Relaxed structures: TiTaAl2

A uniaxial stress strained TiTaAl2 along [010]. Positive strain is tensile. Indices refer to the conventional cell of the ordered crystal (C2/m). On the tetragonal axes of the simpler crystal in which Ti and Ta aren't told apart, [010] is of the type <110>. The atoms and the rest of the lattice relaxed, so that the only stress is the imposed one.

TiTaAl2 (C2/m), -1.5% uniaxial strain along [010], relaxed in r2SCAN:
{"group": "C2/m", "cell": {"a": 12.018, "b": 3.935, "c": 9.143, "beta": 115.99}, "sites": [["Al", "4i", 0.0825, 0, 0.249], ["Al", "4i", 0.0839, 0.5, 0.7506], ["Al", "4i", 0.2494, 0, 0.751], ["Ta", "2b", 0, 0.5, 0], ["Ta", "4i", 0.1666, 0.5, 0.4997], ["Ti", "2c", 0, 0, 0.5], ["Ti", "4i", 0.1661, 0, 0.001]]}

TiTaAl2 (C2/m), -1.5% uniaxial strain along [010], relaxed in LDA:
{"group": "C2/m", "cell": {"a": 11.855, "b": 3.875, "c": 9.035, "beta": 115.95}, "sites": [["Al", "4i", 0.0822, 0, 0.2489], ["Al", "4i", 0.084, 0.5, 0.7509], ["Al", "4i", 0.2492, 0, 0.7514], ["Ta", "2b", 0, 0.5, 0], ["Ta", "4i", 0.1666, 0.5, 0.5001], ["Ti", "2c", 0, 0, 0.5], ["Ti", "4i", 0.1661, 0, 0.0011]]}

TiTaAl2 (C2/m), -0.75% uniaxial strain along [010], relaxed in r2SCAN:
{"group": "C2/m", "cell": {"a": 11.965, "b": 3.965, "c": 9.122, "beta": 115.93}, "sites": [["Al", "4i", 0.0825, 0, 0.2489], ["Al", "4i", 0.084, 0.5, 0.7506], ["Al", "4i", 0.2493, 0, 0.751], ["Ta", "2b", 0, 0.5, 0], ["Ta", "4i", 0.1666, 0.5, 0.4996], ["Ti", "2c", 0, 0, 0.5], ["Ti", "4i", 0.1661, 0, 0.001]]}

TiTaAl2 (C2/m), -0.75% uniaxial strain along [010], relaxed in LDA:
{"group": "C2/m", "cell": {"a": 11.8, "b": 3.905, "c": 9.013, "beta": 115.89}, "sites": [["Al", "4i", 0.0822, 0, 0.2488], ["Al", "4i", 0.0841, 0.5, 0.7509], ["Al", "4i", 0.2491, 0, 0.7514], ["Ta", "2b", 0, 0.5, 0], ["Ta", "4i", 0.1666, 0.5, 0.5], ["Ti", "2c", 0, 0, 0.5], ["Ti", "4i", 0.166, 0, 0.0011]]}

TiTaAl2 (C2/m), +0.75% uniaxial strain along [010], relaxed in r2SCAN:
{"group": "C2/m", "cell": {"a": 11.858, "b": 4.025, "c": 9.087, "beta": 115.79}, "sites": [["Al", "4i", 0.0824, 0, 0.2489], ["Al", "4i", 0.0841, 0.5, 0.7506], ["Al", "4i", 0.2492, 0, 0.751], ["Ta", "2b", 0, 0.5, 0], ["Ta", "4i", 0.1667, 0.5, 0.4994], ["Ti", "2c", 0, 0, 0.5], ["Ti", "4i", 0.1659, 0, 0.001]]}

TiTaAl2 (C2/m), +0.75% uniaxial strain along [010], relaxed in LDA:
{"group": "C2/m", "cell": {"a": 11.681, "b": 3.964, "c": 8.977, "beta": 115.72}, "sites": [["Al", "4i", 0.0821, 0, 0.2487], ["Al", "4i", 0.0842, 0.5, 0.7509], ["Al", "4i", 0.249, 0, 0.7513], ["Ta", "2b", 0, 0.5, 0], ["Ta", "4i", 0.1667, 0.5, 0.4999], ["Ti", "2c", 0, 0, 0.5], ["Ti", "4i", 0.1659, 0, 0.0011]]}

TiTaAl2 (C2/m), +1.5% uniaxial strain along [010], relaxed in r2SCAN:
{"group": "C2/m", "cell": {"a": 11.803, "b": 4.055, "c": 9.072, "beta": 115.7}, "sites": [["Al", "4i", 0.0824, 0, 0.2488], ["Al", "4i", 0.0841, 0.5, 0.7506], ["Al", "4i", 0.2492, 0, 0.7509], ["Ta", "2b", 0, 0.5, 0], ["Ta", "4i", 0.1667, 0.5, 0.4994], ["Ti", "2c", 0, 0, 0.5], ["Ti", "4i", 0.1658, 0, 0.001]]}

TiTaAl2 (C2/m), +1.5% uniaxial strain along [010], relaxed in LDA:
{"group": "C2/m", "cell": {"a": 11.611, "b": 3.993, "c": 8.965, "beta": 115.59}, "sites": [["Al", "4i", 0.0821, 0, 0.2487], ["Al", "4i", 0.0843, 0.5, 0.751], ["Al", "4i", 0.249, 0, 0.7513], ["Ta", "2b", 0, 0.5, 0], ["Ta", "4i", 0.1668, 0.5, 0.4999], ["Ti", "2c", 0, 0, 0.5], ["Ti", "4i", 0.1658, 0, 0.001]]}

TiTaAl2 (C2/m), +1.5% uniaxial strain along [010], other dimensions held, relaxed in r2SCAN:
{"group": "C2/m", "cell": {"a": 11.912, "b": 4.055, "c": 9.102, "beta": 115.87}, "sites": [["Al", "4i", 0.0825, 0, 0.2489], ["Al", "4i", 0.084, 0.5, 0.7505], ["Al", "4i", 0.2493, 0, 0.7509], ["Ta", "2b", 0, 0.5, 0], ["Ta", "4i", 0.1669, 0.5, 0.4994], ["Ti", "2c", 0, 0, 0.5], ["Ti", "4i", 0.1657, 0, 0.0009]]}

TiTaAl2 (C2/m), +1.5% uniaxial strain along [010], other dimensions held, relaxed in LDA:
{"group": "C2/m", "cell": {"a": 11.746, "b": 3.993, "c": 8.993, "beta": 115.82}, "sites": [["Al", "4i", 0.0822, 0, 0.2488], ["Al", "4i", 0.0842, 0.5, 0.7508], ["Al", "4i", 0.2491, 0, 0.7513], ["Ta", "2b", 0, 0.5, 0], ["Ta", "4i", 0.1669, 0.5, 0.4998], ["Ti", "2c", 0, 0, 0.5], ["Ti", "4i", 0.1656, 0, 0.001]]}
